Orthorhombic In2CdSnO4 from first principles

In2CdSnO4 was derived from Cu2CdSnO4 (Pmm2; itself made from SnO by substitution) by replacing Cu by In.

We optimised the atoms and lattice with plane-wave rev-vdW-DF2 in VASP, keeping the symmetry.

Computing times, on virtual CPUs of a shared server
Method | k-points | One run
rev-vdW-DF2 (VASP) | 9×5×9 | 3.2 min on 2 CPUs
r2SCAN+rVV10 (VASP) | 9×5×9 | 9.7 min on 4 CPUs
One run is the wall time to compute the 8-atom cell from scratch, at fixed geometry with those k-points, plus any analysis of its bands, orbitals and charges, which differs between methods.

The cell's proportions changed by 33% as it relaxed. The density of states is a broadened average over interpolated bands, and can be 20% or more from the value at the Fermi level itself. The orbitals' densities at the program's own Fermi level add up to more than the rev-vdW-DF2 density of states. Two such values in three are over 10% too low, and some by half.

Orthorhombic, Pmm2 (No. 25), with a = 3.599 Å, b = 7.742 Å, c = 4.787 Å
O 1c (1/2, 0, 0.613), 2g (0, 0.235, 0.063), 1d (1/2, 1/2, 0.043)
In 2h (1/2, 0.258, 0.797)
Cd 1a (0, 0, 0.328)
Sn 1b (0, 1/2, 0.297)

Formation energy (eV/atom): rev-vdW-DF2 gives −1.235
Volume per atom (Å³): rev-vdW-DF2 gives 16.67
Density of states at E_F (states/eV per atom): rev-vdW-DF2 gives 0.13

It has no band gap in rev-vdW-DF2, and the states at the Fermi level are mainly O p and In s.